Relaxed structures: SrLiP

In SrLiP, every Sr atom was replaced by Ca, Ba or Eu. Each began in the structure of SrLiP, and the atoms and the lattice relaxed within its symmetry.

SrLiP (P63/mmc), relaxed in LDA (GPAW):
{"group": "P6_3/mmc", "cell": {"a": 4.304, "c": 7.824}, "sites": [["Li", "2c", "1/3", "2/3", 0.25], ["P", "2d", "1/3", "2/3", 0.75], ["Sr", "2a", 0, 0, 0]]}

SrLiP (P63/mmc), relaxed in SCAN+rVV10 (VASP):
{"group": "P6_3/mmc", "cell": {"a": 4.359, "c": 7.998}, "sites": [["Li", "2c", "1/3", "2/3", 0.25], ["P", "2d", "1/3", "2/3", 0.75], ["Sr", "2a", 0, 0, 0]]}

CaLiP (P63/mmc), unstable to distortion according to a learned potential, relaxed in PBEsol (VASP):
{"group": "P6_3/mmc", "cell": {"a": 4.225, "c": 7.266}, "sites": [["Ca", "2a", 0, 0, 0], ["Li", "2c", "1/3", "2/3", 0.25], ["P", "2d", "1/3", "2/3", 0.75]]}

CaLiP (P63/mmc), unstable to distortion according to a learned potential, relaxed in LDA (GPAW):
{"group": "P6_3/mmc", "cell": {"a": 4.185, "c": 7.167}, "sites": [["Ca", "2a", 0, 0, 0], ["Li", "2c", "1/3", "2/3", 0.25], ["P", "2d", "1/3", "2/3", 0.75]]}

CaLiP (P63/mmc), unstable to distortion according to a learned potential, relaxed in SCAN+rVV10 (VASP):
{"group": "P6_3/mmc", "cell": {"a": 4.233, "c": 7.362}, "sites": [["Ca", "2a", 0, 0, 0], ["Li", "2c", "1/3", "2/3", 0.25], ["P", "2d", "1/3", "2/3", 0.75]]}

BaLiP (P63/mmc), relaxed in PBEsol (VASP):
{"group": "P6_3/mmc", "cell": {"a": 4.474, "c": 8.538}, "sites": [["Ba", "2a", 0, 0, 0], ["Li", "2c", "1/3", "2/3", 0.25], ["P", "2d", "1/3", "2/3", 0.75]]}

BaLiP (P63/mmc), relaxed in SCAN+rVV10 (VASP):
{"group": "P6_3/mmc", "cell": {"a": 4.492, "c": 8.683}, "sites": [["Ba", "2a", 0, 0, 0], ["Li", "2c", "1/3", "2/3", 0.25], ["P", "2d", "1/3", "2/3", 0.75]]}

EuLiP (P63/mmc), spin-polarized, relaxed in r2SCAN (VASP):
{"group": "P6_3/mmc", "cell": {"a": 4.303, "c": 7.633}, "sites": [["Eu", "2a", 0, 0, 0], ["Li", "2c", "1/3", "2/3", 0.25], ["P", "2d", "1/3", "2/3", 0.75]]}

EuLiP (P63/mmc), spin-polarized, relaxed in SCAN+rVV10 (VASP):
{"group": "P6_3/mmc", "cell": {"a": 4.278, "c": 7.532}, "sites": [["Eu", "2a", 0, 0, 0], ["Li", "2c", "1/3", "2/3", 0.25], ["P", "2d", "1/3", "2/3", 0.75]]}

CaLiP (P63/mmc), held on the lattice of SrLiP, relaxed in PBEsol (VASP):
{"group": "P6_3/mmc", "cell": {"a": 4.345, "c": 7.915}, "sites": [["Ca", "2a", 0, 0, 0], ["Li", "2c", "1/3", "2/3", 0.25], ["P", "2d", "1/3", "2/3", 0.75]]}

CaLiP (P63/mmc), held on the lattice of SrLiP, relaxed in r2SCAN (VASP):
{"group": "P6_3/mmc", "cell": {"a": 4.368, "c": 8.057}, "sites": [["Ca", "2a", 0, 0, 0], ["Li", "2c", "1/3", "2/3", 0.25], ["P", "2d", "1/3", "2/3", 0.75]]}

CaLiP (P63/mmc), held on the lattice of SrLiP, relaxed in SCAN+rVV10 (VASP):
{"group": "P6_3/mmc", "cell": {"a": 4.359, "c": 7.998}, "sites": [["Ca", "2a", 0, 0, 0], ["Li", "2c", "1/3", "2/3", 0.25], ["P", "2d", "1/3", "2/3", 0.75]]}
